Computed properties of B4Al2Sb2PN3 (Pm)

This crystal was derived from Ga4Al2P3As3 (Pm; itself made from GaP by substitution) by replacing As by N, then replacing 66.7% of the P by Sb in an ordered pattern, then replacing Ga by B.

How was it computed?
Structure relaxed by PBEsol in a DFT program. Relaxed separately: the machine-learned potential MACE-MPA-0.

Computing times, on virtual CPUs of a shared Intel Xeon (Granite Rapids) server
Method | k-points | One run
PBEsol | 5×11×4 | 1.9 min on 1 CPU
MACE-MPA-0 | n/a | under 1 s on 1 CPU
One run is the wall time to compute the 12-atom cell from scratch, at fixed geometry with those k-points, plus any analysis of its bands, orbitals and charges, which differs between methods.

An atom moved by 1.5 Å as the cell relaxed, so its bonds may not be those that it was built with. The cell's proportions changed by 83% as it relaxed. A machine-learned potential finds that this structure, once disturbed, distorts and gains at least 24 meV per atom. The density of states is a broadened average over interpolated bands, and can be 20% or more from the value at the Fermi level itself. The formation energy's elemental references include orthorhombic P.

Where are the atoms?
The crystal is monoclinic (Pm). Its primitive cell in POSCAR format:
B4Al2Sb2PN3
1.0
-0.6404 0 -8.7821
0 -2.8647 0
-6.4797 0 -0.4349
Al P Sb B N
2 1 2 4 3
Direct
0.6548 0.5 0.2051
0.3418 0 0.3734
0.1765 0.5 0.9338
0.0361 0 0.4023
0.8305 0 0.8932
0.0573 0 0.0429
0.5994 0 0.5467
0.3806 0.5 0.0127
0.3916 0.5 0.7545
0.4373 0.5 0.21
0.4312 0 0.6349
0.6631 0.5 0.4904

What does the calculation predict?
Property | Method and value
Formation energy (eV/atom) | PBEsol gives −0.173, MACE-MPA-0 gives −0.226
Volume per atom (Å³) | PBEsol gives 13.52, MACE-MPA-0 gives 14.53
Bulk modulus (GPa) | MACE-MPA-0 gives 48
Density of states within 0.4 eV of E_F (states/eV per atom) | PBEsol gives 0.16

It has no band gap in PBEsol, and the states at the Fermi level are mainly B p and Sb p.

What is known of its stability?
At 0 K, MACE-MPA-0 finds it unstable, with imaginary vibration in a supercell of 24 atoms (down to 194i cm⁻¹).